Relaxed structures: InGaO3

In InGaO3, one In atom in 6 was replaced by Y or Lu. All runs used one cell of 30 atoms, in which the atoms and the lattice relaxed.

Y substituting for In in InGaO3 (P63/mmc), 1 in 6, relaxed in HSE06:
{"group": "P-31m", "cell": {"a": 5.792, "c": 11.99}, "sites": [["Ga", "6k", 0, 0.3359, 0.7492], ["In", "1b", 0, 0, 0.5], ["In", "2c", "1/3", "2/3", 0], ["In", "2d", "1/3", "2/3", 0.5], ["O", "2e", 0, 0, 0.2429], ["O", "4h", "1/3", "2/3", 0.2541], ["O", "6k", 0, 0.3312, 0.5863], ["O", "6k", 0, 0.3461, 0.9112], ["Y", "1a", 0, 0, 0]]}

Y substituting for In in InGaO3 (P63/mmc), 1 in 6, relaxed in PBEsol:
{"group": "P-31m", "cell": {"a": 5.807, "c": 11.986}, "sites": [["Ga", "6k", 0, 0.3359, 0.7494], ["In", "1b", 0, 0, 0.5], ["In", "2c", "1/3", "2/3", 0], ["In", "2d", "1/3", "2/3", 0.5], ["O", "2e", 0, 0, 0.2413], ["O", "4h", "1/3", "2/3", 0.2541], ["O", "6k", 0, 0.3309, 0.5865], ["O", "6k", 0, 0.3455, 0.9114], ["Y", "1a", 0, 0, 0]]}

Y substituting for In in InGaO3 (P63/mmc), 1 in 6, relaxed in r2SCAN:
{"group": "P-31m", "cell": {"a": 5.8, "c": 11.986}, "sites": [["Ga", "6k", 0, 0.3359, 0.7492], ["In", "1b", 0, 0, 0.5], ["In", "2c", "1/3", "2/3", 0], ["In", "2d", "1/3", "2/3", 0.5], ["O", "2e", 0, 0, 0.2423], ["O", "4h", "1/3", "2/3", 0.2542], ["O", "6k", 0, 0.331, 0.5866], ["O", "6k", 0, 0.3465, 0.9109], ["Y", "1a", 0, 0, 0]]}

Y substituting for In in InGaO3 (P63/mmc), 1 in 6, relaxed in r2SCAN+D3(BJ):
{"group": "P-31m", "cell": {"a": 5.786, "c": 11.956}, "sites": [["Ga", "6k", 0, 0.3359, 0.2509], ["In", "1b", 0, 0, 0.5], ["In", "2c", "1/3", "2/3", 0], ["In", "2d", "1/3", "2/3", 0.5], ["O", "2e", 0, 0, 0.2423], ["O", "4h", "1/3", "2/3", 0.2543], ["O", "6k", 0, 0.331, 0.4134], ["O", "6k", 0, 0.3466, 0.0891], ["Y", "1a", 0, 0, 0]]}

Lu substituting for In in InGaO3 (P63/mmc), 1 in 6, relaxed in HSE06:
{"group": "P-31m", "cell": {"a": 5.778, "c": 11.999}, "sites": [["Ga", "6k", 0, 0.3352, 0.7496], ["In", "1b", 0, 0, 0.5], ["In", "2c", "1/3", "2/3", 0], ["In", "2d", "1/3", "2/3", 0.5], ["Lu", "1a", 0, 0, 0], ["O", "2e", 0, 0, 0.2446], ["O", "4h", "1/3", "2/3", 0.2527], ["O", "6k", 0, 0.3318, 0.5866], ["O", "6k", 0, 0.3414, 0.9119]]}

Lu substituting for In in InGaO3 (P63/mmc), 1 in 6, relaxed in PBEsol:
{"group": "P-31m", "cell": {"a": 5.791, "c": 11.997}, "sites": [["Ga", "6k", 0, 0.3351, 0.7499], ["In", "1b", 0, 0, 0.5], ["In", "2c", "1/3", "2/3", 0], ["In", "2d", "1/3", "2/3", 0.5], ["Lu", "1a", 0, 0, 0], ["O", "2e", 0, 0, 0.2435], ["O", "4h", "1/3", "2/3", 0.2524], ["O", "6k", 0, 0.3317, 0.5869], ["O", "6k", 0, 0.3398, 0.9122]]}

Lu substituting for In in InGaO3 (P63/mmc), 1 in 6, relaxed in r2SCAN:
{"group": "P-31m", "cell": {"a": 5.782, "c": 11.995}, "sites": [["Ga", "6k", 0, 0.3351, 0.7497], ["In", "1b", 0, 0, 0.5], ["In", "2c", "1/3", "2/3", 0], ["In", "2d", "1/3", "2/3", 0.5], ["Lu", "1a", 0, 0, 0], ["O", "2e", 0, 0, 0.2444], ["O", "4h", "1/3", "2/3", 0.2524], ["O", "6k", 0, 0.3318, 0.587], ["O", "6k", 0, 0.3405, 0.9118]]}

Lu substituting for In in InGaO3 (P63/mmc), 1 in 6, relaxed in r2SCAN+D3(BJ):
{"group": "P-31m", "cell": {"a": 5.769, "c": 11.965}, "sites": [["Ga", "6k", 0, 0.3351, 0.7497], ["In", "1b", 0, 0, 0.5], ["In", "2c", "1/3", "2/3", 0], ["In", "2d", "1/3", "2/3", 0.5], ["Lu", "1a", 0, 0, 0], ["O", "2e", 0, 0, 0.2444], ["O", "4h", "1/3", "2/3", 0.2525], ["O", "6k", 0, 0.3318, 0.587], ["O", "6k", 0, 0.3405, 0.9118]]}
